Crystal record: Bi2FeAlO6 (Amm2)

The starting structure is that of BiFeO3 (R3m), with half of the Fe replaced by Al in one ordered arrangement.

Method
VASP relaxed the cell in PBEsol, with PBE PAW potentials (O, Al, Fe, Bi_d), a 520 eV cutoff, Gaussian smearing of 0.1 eV. That geometry also served for r2SCAN (VASP).

Computing times, on virtual CPUs of a shared server
Method | k-points | One run
PBEsol (VASP) | 8×8×5 | 3.2 min on 4 CPUs
r2SCAN (VASP) | 8×8×5 | 10 min on 6 CPUs
One run is the wall time to compute the 10-atom cell from scratch, at fixed geometry with those k-points, plus any analysis of its bands, orbitals and charges, which differs between methods.

A machine-learned potential finds that this structure, once disturbed, distorts and gains at least 23 meV per atom. PBEsol often misses the gap of magnetic compounds like this one. Bulk Bi2FeAlO6 was computed with parallel spins. At its relaxed geometry under PBEsol, one antiparallel start ends about 270 meV per magnetic atom lower, so the moment, gap and stability given are not the ground state's.

Properties
Property | PBEsol | r2SCAN
Formation energy (eV/atom) | −1.692 | n/a
Spin moment per atom (μB) | 0.36 | 0.47
Volume per atom (Å³) | 11.52 | n/a

It has no band gap in PBEsol. The machine-learned potential CHGNet 0.3.0 has no result, as it relaxes the crystal to another structure.

Structure
data_Bi2FeAlO6
_symmetry_space_group_name_H-M 'Amm2'
_symmetry_Int_Tables_number 38
_cell_length_a 7.74
_cell_length_b 5.359
_cell_length_c 5.553
_cell_angle_alpha 90
_cell_angle_beta 90
_cell_angle_gamma 90
loop_
_atom_site_label
_atom_site_fract_x
_atom_site_fract_y
_atom_site_fract_z
O1 0 0.2357 0.336
O2 0.2392 0 0.0851
O3 0.5 0.239 0.3211
Al1 0 0 0.052
Fe1 0.5 0 0.051
Bi1 0.2456 0 0.4792

Al has 6 O at 1.86 to 2.02 Å; Fe has 6 O at 1.89 to 2.03 Å; Bi has 7 O at 2.19 to 2.74 Å.